Relaxed structures: IrNiCu2

Biaxial strain was applied to IrNiCu2 in the (100) plane. Positive strain is tensile. Indices refer to the conventional cell of the ordered crystal (C2/m). On the hexagonal axes of the simpler crystal in which Ni and Ir aren't told apart, (100) is of the type {0001}. The atoms and the rest of the lattice relaxed, so that the only stress is the imposed one.

IrNiCu2 (C2/m), relaxed in PBEsol:
{"group": "C2/m", "cell": {"a": 8.564, "b": 2.559, "c": 4.418, "beta": 100.93}, "sites": [["Cu", "4i", 0.2477, 0.5, 0.2436], ["Ir", "2d", 0, 0.5, 0.5], ["Ni", "2a", 0, 0, 0]]}

IrNiCu2 (C2/m), relaxed in HSE06:
{"group": "C2/m", "cell": {"a": 8.751, "b": 2.531, "c": 4.47, "beta": 101.17}, "sites": [["Cu", "4i", 0.2473, 0.5, 0.2447], ["Ir", "2d", 0, 0.5, 0.5], ["Ni", "2a", 0, 0, 0]]}

IrNiCu2 (C2/m), -2% biaxial strain in the (100) plane, relaxed in r2SCAN:
{"group": "C2/m", "cell": {"a": 8.73, "b": 2.515, "c": 4.346, "beta": 100.86}, "sites": [["Cu", "4i", 0.2474, 0.5, 0.2442], ["Ir", "2d", 0, 0.5, 0.5], ["Ni", "2a", 0, 0, 0]]}

IrNiCu2 (C2/m), -2% biaxial strain in the (100) plane, relaxed in PBEsol:
{"group": "C2/m", "cell": {"a": 8.687, "b": 2.508, "c": 4.329, "beta": 100.76}, "sites": [["Cu", "4i", 0.2475, 0.5, 0.2446], ["Ir", "2d", 0, 0.5, 0.5], ["Ni", "2a", 0, 0, 0]]}

IrNiCu2 (C2/m), -2% biaxial strain in the (100) plane, relaxed in HSE06:
{"group": "C2/m", "cell": {"a": 8.875, "b": 2.48, "c": 4.381, "beta": 101.3}, "sites": [["Cu", "4i", 0.2467, 0.5, 0.2452], ["Ir", "2d", 0, 0.5, 0.5], ["Ni", "2a", 0, 0, 0]]}

IrNiCu2 (C2/m), -1% biaxial strain in the (100) plane, relaxed in r2SCAN:
{"group": "C2/m", "cell": {"a": 8.666, "b": 2.54, "c": 4.39, "beta": 100.91}, "sites": [["Cu", "4i", 0.2476, 0.5, 0.2437], ["Ir", "2d", 0, 0.5, 0.5], ["Ni", "2a", 0, 0, 0]]}

IrNiCu2 (C2/m), -1% biaxial strain in the (100) plane, relaxed in PBEsol:
{"group": "C2/m", "cell": {"a": 8.625, "b": 2.533, "c": 4.374, "beta": 100.83}, "sites": [["Cu", "4i", 0.2477, 0.5, 0.2441], ["Ir", "2d", 0, 0.5, 0.5], ["Ni", "2a", 0, 0, 0]]}

IrNiCu2 (C2/m), -1% biaxial strain in the (100) plane, relaxed in HSE06:
{"group": "C2/m", "cell": {"a": 8.81, "b": 2.506, "c": 4.425, "beta": 101.19}, "sites": [["Cu", "4i", 0.247, 0.5, 0.2449], ["Ir", "2d", 0, 0.5, 0.5], ["Ni", "2a", 0, 0, 0]]}

IrNiCu2 (C2/m), +1% biaxial strain in the (100) plane, relaxed in r2SCAN:
{"group": "C2/m", "cell": {"a": 8.543, "b": 2.592, "c": 4.479, "beta": 101.09}, "sites": [["Cu", "4i", 0.2478, 0.5, 0.2426], ["Ir", "2d", 0, 0.5, 0.5], ["Ni", "2a", 0, 0, 0]]}

IrNiCu2 (C2/m), +1% biaxial strain in the (100) plane, relaxed in PBEsol:
{"group": "C2/m", "cell": {"a": 8.505, "b": 2.584, "c": 4.462, "beta": 101.03}, "sites": [["Cu", "4i", 0.2478, 0.5, 0.2431], ["Ir", "2d", 0, 0.5, 0.5], ["Ni", "2a", 0, 0, 0]]}

IrNiCu2 (C2/m), +1% biaxial strain in the (100) plane, relaxed in HSE06:
{"group": "C2/m", "cell": {"a": 8.695, "b": 2.556, "c": 4.515, "beta": 101.19}, "sites": [["Cu", "4i", 0.2475, 0.5, 0.2444], ["Ir", "2d", 0, 0.5, 0.5], ["Ni", "2a", 0, 0, 0]]}

IrNiCu2 (C2/m), +2% biaxial strain in the (100) plane, relaxed in r2SCAN:
{"group": "C2/m", "cell": {"a": 8.483, "b": 2.617, "c": 4.523, "beta": 101.19}, "sites": [["Cu", "4i", 0.2478, 0.5, 0.2419], ["Ir", "2d", 0, 0.5, 0.5], ["Ni", "2a", 0, 0, 0]]}

IrNiCu2 (C2/m), +2% biaxial strain in the (100) plane, relaxed in PBEsol:
{"group": "C2/m", "cell": {"a": 8.445, "b": 2.61, "c": 4.506, "beta": 101.14}, "sites": [["Cu", "4i", 0.2478, 0.5, 0.2425], ["Ir", "2d", 0, 0.5, 0.5], ["Ni", "2a", 0, 0, 0]]}

IrNiCu2 (C2/m), +2% biaxial strain in the (100) plane, relaxed in HSE06:
{"group": "C2/m", "cell": {"a": 8.639, "b": 2.582, "c": 4.559, "beta": 101.23}, "sites": [["Cu", "4i", 0.2476, 0.5, 0.2441], ["Ir", "2d", 0, 0.5, 0.5], ["Ni", "2a", 0, 0, 0]]}

IrNiCu2 (C2/m), +2% biaxial strain in the (100) plane, other dimensions held, relaxed in r2SCAN:
{"group": "C2/m", "cell": {"a": 8.611, "b": 2.617, "c": 4.523, "beta": 101.2}, "sites": [["Cu", "4i", 0.2481, 0.5, 0.2433], ["Ir", "2d", 0, 0.5, 0.5], ["Ni", "2a", 0, 0, 0]]}

IrNiCu2 (C2/m), +2% biaxial strain in the (100) plane, other dimensions held, relaxed in PBEsol:
{"group": "C2/m", "cell": {"a": 8.571, "b": 2.61, "c": 4.506, "beta": 101.14}, "sites": [["Cu", "4i", 0.2481, 0.5, 0.2438], ["Ir", "2d", 0, 0.5, 0.5], ["Ni", "2a", 0, 0, 0]]}

IrNiCu2 (C2/m), +2% biaxial strain in the (100) plane, other dimensions held, relaxed in HSE06:
{"group": "C2/m", "cell": {"a": 8.758, "b": 2.582, "c": 4.559, "beta": 101.38}, "sites": [["Cu", "4i", 0.2477, 0.5, 0.2452], ["Ir", "2d", 0, 0.5, 0.5], ["Ni", "2a", 0, 0, 0]]}
